Relaxed structures: LiZnH2

In LiZnH2, every Zn atom was replaced by Mg, Cu or Cd. Each began in the structure of LiZnH2, and the atoms and the lattice relaxed within its symmetry.

LiZnH2 (P4/mmm), unstable to distortion according to a learned potential, relaxed in LAK (VASP):
{"group": "P4/mmm", "cell": {"a": 3.626, "c": 2.966}, "sites": [["H", "2e", 0, 0.5, 0.5], ["Li", "1a", 0, 0, 0], ["Zn", "1d", 0.5, 0.5, 0.5]]}

LiZnH2 (P4/mmm), unstable to distortion according to a learned potential, relaxed in vdW-DF (SIESTA):
{"group": "P4/mmm", "cell": {"a": 3.668, "c": 2.92}, "sites": [["H", "2e", 0, 0.5, 0.5], ["Li", "1a", 0, 0, 0], ["Zn", "1d", 0.5, 0.5, 0.5]]}

LiMgH2 (P4/mmm), unstable to distortion according to a learned potential, relaxed in PBEsol (VASP):
{"group": "P4/mmm", "cell": {"a": 3.775, "c": 3.299}, "sites": [["H", "2e", 0, 0.5, 0.5], ["Li", "1a", 0, 0, 0], ["Mg", "1d", 0.5, 0.5, 0.5]]}

LiMgH2 (P4/mmm), unstable to distortion according to a learned potential, relaxed in LAK (VASP):
{"group": "P4/mmm", "cell": {"a": 3.726, "c": 3.509}, "sites": [["H", "2e", 0, 0.5, 0.5], ["Li", "1a", 0, 0, 0], ["Mg", "1d", 0.5, 0.5, 0.5]]}

LiMgH2 (P4/mmm), unstable to distortion according to a learned potential, relaxed in vdW-DF (SIESTA):
{"group": "P4/mmm", "cell": {"a": 3.819, "c": 3.403}, "sites": [["H", "2e", 0, 0.5, 0.5], ["Li", "1a", 0, 0, 0], ["Mg", "1d", 0.5, 0.5, 0.5]]}

LiCuH2 (P4/mmm), unstable to distortion according to a learned potential, relaxed in r2SCAN (VASP) (doubtful):
{"group": "P4/mmm", "cell": {"a": 3.374, "c": 2.761}, "sites": [["Cu", "1d", 0.5, 0.5, 0.5], ["H", "2e", 0, 0.5, 0.5], ["Li", "1a", 0, 0, 0]]}

LiCuH2 (P4/mmm), unstable to distortion according to a learned potential, relaxed in PBEsol (VASP):
{"group": "P4/mmm", "cell": {"a": 3.366, "c": 2.732}, "sites": [["Cu", "1d", 0.5, 0.5, 0.5], ["H", "2e", 0, 0.5, 0.5], ["Li", "1a", 0, 0, 0]]}

LiCuH2 (P4/mmm), unstable to distortion according to a learned potential, relaxed in LAK (VASP):
{"group": "P4/mmm", "cell": {"a": 3.432, "c": 2.866}, "sites": [["Cu", "1d", 0.5, 0.5, 0.5], ["H", "2e", 0, 0.5, 0.5], ["Li", "1a", 0, 0, 0]]}

LiCuH2 (P4/mmm), unstable to distortion according to a learned potential, relaxed in vdW-DF (SIESTA):
{"group": "P4/mmm", "cell": {"a": 3.455, "c": 2.888}, "sites": [["Cu", "1d", 0.5, 0.5, 0.5], ["H", "2e", 0, 0.5, 0.5], ["Li", "1a", 0, 0, 0]]}

LiCdH2 (P4/mmm), unstable to distortion according to a learned potential, relaxed in PBEsol (VASP):
{"group": "P4/mmm", "cell": {"a": 3.897, "c": 3.034}, "sites": [["Cd", "1d", 0.5, 0.5, 0.5], ["H", "2e", 0, 0.5, 0.5], ["Li", "1a", 0, 0, 0]]}

LiCdH2 (P4/mmm), unstable to distortion according to a learned potential, relaxed in LAK (VASP):
{"group": "P4/mmm", "cell": {"a": 4.01, "c": 3.244}, "sites": [["Cd", "1d", 0.5, 0.5, 0.5], ["H", "2e", 0, 0.5, 0.5], ["Li", "1a", 0, 0, 0]]}

LiCdH2 (P4/mmm), unstable to distortion according to a learned potential, relaxed in vdW-DF (SIESTA):
{"group": "P4/mmm", "cell": {"a": 4.03, "c": 3.164}, "sites": [["Cd", "1d", 0.5, 0.5, 0.5], ["H", "2e", 0, 0.5, 0.5], ["Li", "1a", 0, 0, 0]]}

LiMgH2 (P4/mmm), held on the lattice of LiZnH2, relaxed in r2SCAN (VASP):
{"group": "P4/mmm", "cell": {"a": 3.562, "c": 2.859}, "sites": [["H", "2e", 0, 0.5, 0.5], ["Li", "1a", 0, 0, 0], ["Mg", "1d", 0.5, 0.5, 0.5]]}

LiMgH2 (P4/mmm), held on the lattice of LiZnH2, relaxed in PBEsol (VASP):
{"group": "P4/mmm", "cell": {"a": 3.568, "c": 2.817}, "sites": [["H", "2e", 0, 0.5, 0.5], ["Li", "1a", 0, 0, 0], ["Mg", "1d", 0.5, 0.5, 0.5]]}

LiMgH2 (P4/mmm), held on the lattice of LiZnH2, relaxed in LAK (VASP):
{"group": "P4/mmm", "cell": {"a": 3.626, "c": 2.965}, "sites": [["H", "2e", 0, 0.5, 0.5], ["Li", "1a", 0, 0, 0], ["Mg", "1d", 0.5, 0.5, 0.5]]}

LiMgH2 (P4/mmm), held on the lattice of LiZnH2, relaxed in vdW-DF (SIESTA):
{"group": "P4/mmm", "cell": {"a": 3.667, "c": 2.921}, "sites": [["H", "2e", 0, 0.5, 0.5], ["Li", "1a", 0, 0, 0], ["Mg", "1d", 0.5, 0.5, 0.5]]}
